Relaxed structures: HfPt3S8

In HfPt3S8, every Hf atom was replaced by Zr or W. Each began in the structure of HfPt3S8, and the atoms and the lattice relaxed within its symmetry.

HfPt3S8 (P-3m1), relaxed in r2SCAN+rVV10 (our DFT code):
{"group": "P-3m1", "cell": {"a": 3.567, "c": 21.333}, "sites": [["Hf", "1b", 0, 0, 0.5], ["Pt", "1a", 0, 0, 0], ["Pt", "2c", 0, 0, 0.2377], ["S", "2d", "1/3", "2/3", 0.0571], ["S", "2d", "1/3", "2/3", 0.2951], ["S", "2d", "1/3", "2/3", 0.5688], ["S", "2d", "1/3", "2/3", 0.8191]]}

HfPt3S8 (P-3m1), relaxed in LDA (VASP) (doubtful: it relaxed to a cell whose proportions differ from the given one's by over 8%):
{"group": "P-3m1", "cell": {"a": 3.555, "c": 19.677}, "sites": [["Hf", "1b", 0, 0, 0.5], ["Pt", "1a", 0, 0, 0], ["Pt", "2c", 0, 0, 0.2315], ["S", "2d", "1/3", "2/3", 0.0608], ["S", "2d", "1/3", "2/3", 0.2927], ["S", "2d", "1/3", "2/3", 0.5738], ["S", "2d", "1/3", "2/3", 0.8288]]}

HfPt3S8 (P-3m1), relaxed in SCAN+rVV10 (VASP):
{"group": "P-3m1", "cell": {"a": 3.55, "c": 21.309}, "sites": [["Hf", "1b", 0, 0, 0.5], ["Pt", "1a", 0, 0, 0], ["Pt", "2c", 0, 0, 0.2376], ["S", "2d", "1/3", "2/3", 0.0566], ["S", "2d", "1/3", "2/3", 0.2943], ["S", "2d", "1/3", "2/3", 0.5685], ["S", "2d", "1/3", "2/3", 0.8187]]}

HfPt3S8 (P-3m1), relaxed in rev-vdW-DF2 (CP2K):
{"group": "P-3m1", "cell": {"a": 3.589, "c": 21.03}, "sites": [["Hf", "1b", 0, 0, 0.5], ["Pt", "1a", 0, 0, 0], ["Pt", "2c", 0, 0, 0.2378], ["S", "2d", "1/3", "2/3", 0.0588], ["S", "2d", "1/3", "2/3", 0.2968], ["S", "2d", "1/3", "2/3", 0.5698], ["S", "2d", "1/3", "2/3", 0.8208]]}

ZrPt3S8 (P-3m1), relaxed in r2SCAN+rVV10 (our DFT code):
{"group": "P-3m1", "cell": {"a": 3.577, "c": 21.218}, "sites": [["Pt", "1a", 0, 0, 0], ["Pt", "2c", 0, 0, 0.2375], ["S", "2d", "1/3", "2/3", 0.0571], ["S", "2d", "1/3", "2/3", 0.2949], ["S", "2d", "1/3", "2/3", 0.5702], ["S", "2d", "1/3", "2/3", 0.8194], ["Zr", "1b", 0, 0, 0.5]]}

ZrPt3S8 (P-3m1), relaxed in rVV10 (our DFT code):
{"group": "P-3m1", "cell": {"a": 3.638, "c": 21.025}, "sites": [["Pt", "1a", 0, 0, 0], ["Pt", "2c", 0, 0, 0.2376], ["S", "2d", "1/3", "2/3", 0.0587], ["S", "2d", "1/3", "2/3", 0.2966], ["S", "2d", "1/3", "2/3", 0.571], ["S", "2d", "1/3", "2/3", 0.8208], ["Zr", "1b", 0, 0, 0.5]]}

ZrPt3S8 (P-3m1), relaxed in LDA (VASP) (doubtful: it relaxed to a cell whose proportions differ from the given one's by over 8%):
{"group": "P-3m1", "cell": {"a": 3.563, "c": 19.554}, "sites": [["Pt", "1a", 0, 0, 0], ["Pt", "2c", 0, 0, 0.232], ["S", "2d", "1/3", "2/3", 0.0609], ["S", "2d", "1/3", "2/3", 0.2934], ["S", "2d", "1/3", "2/3", 0.5758], ["S", "2d", "1/3", "2/3", 0.8284], ["Zr", "1b", 0, 0, 0.5]]}

ZrPt3S8 (P-3m1), relaxed in rev-vdW-DF2 (CP2K):
{"group": "P-3m1", "cell": {"a": 3.599, "c": 20.9}, "sites": [["Pt", "1a", 0, 0, 0], ["Pt", "2c", 0, 0, 0.2371], ["S", "2d", "1/3", "2/3", 0.0588], ["S", "2d", "1/3", "2/3", 0.2962], ["S", "2d", "1/3", "2/3", 0.5718], ["S", "2d", "1/3", "2/3", 0.8215], ["Zr", "1b", 0, 0, 0.5]]}

WPt3S8 (P-3m1), unstable to distortion according to a learned potential, relaxed in rVV10 (our DFT code):
{"group": "P-3m1", "cell": {"a": 3.549, "c": 21.306}, "sites": [["Pt", "1a", 0, 0, 0], ["Pt", "2c", 0, 0, 0.2454], ["S", "2d", "1/3", "2/3", 0.0602], ["S", "2d", "1/3", "2/3", 0.3057], ["S", "2d", "1/3", "2/3", 0.5668], ["S", "2d", "1/3", "2/3", 0.8147], ["W", "1b", 0, 0, 0.5]]}

WPt3S8 (P-3m1), unstable to distortion according to a learned potential, relaxed in LDA (VASP) (doubtful: it relaxed to a cell whose proportions differ from the given one's by over 8%):
{"group": "P-3m1", "cell": {"a": 3.484, "c": 19.571}, "sites": [["Pt", "1a", 0, 0, 0], ["Pt", "2c", 0, 0, 0.2404], ["S", "2d", "1/3", "2/3", 0.0632], ["S", "2d", "1/3", "2/3", 0.304], ["S", "2d", "1/3", "2/3", 0.5712], ["S", "2d", "1/3", "2/3", 0.8224], ["W", "1b", 0, 0, 0.5]]}

WPt3S8 (P-3m1), unstable to distortion according to a learned potential, relaxed in SCAN+rVV10 (VASP):
{"group": "P-3m1", "cell": {"a": 3.464, "c": 21.904}, "sites": [["Pt", "1a", 0, 0, 0], ["Pt", "2c", 0, 0, 0.2499], ["S", "2d", "1/3", "2/3", 0.0572], ["S", "2d", "1/3", "2/3", 0.307], ["S", "2d", "1/3", "2/3", 0.5645], ["S", "2d", "1/3", "2/3", 0.8073], ["W", "1b", 0, 0, 0.5]]}

WPt3S8 (P-3m1), unstable to distortion according to a learned potential, relaxed in rev-vdW-DF2 (CP2K):
{"group": "P-3m1", "cell": {"a": 3.506, "c": 21.318}, "sites": [["Pt", "1a", 0, 0, 0], ["Pt", "2c", 0, 0, 0.2457], ["S", "2d", "1/3", "2/3", 0.0601], ["S", "2d", "1/3", "2/3", 0.306], ["S", "2d", "1/3", "2/3", 0.5666], ["S", "2d", "1/3", "2/3", 0.8143], ["W", "1b", 0, 0, 0.5]]}
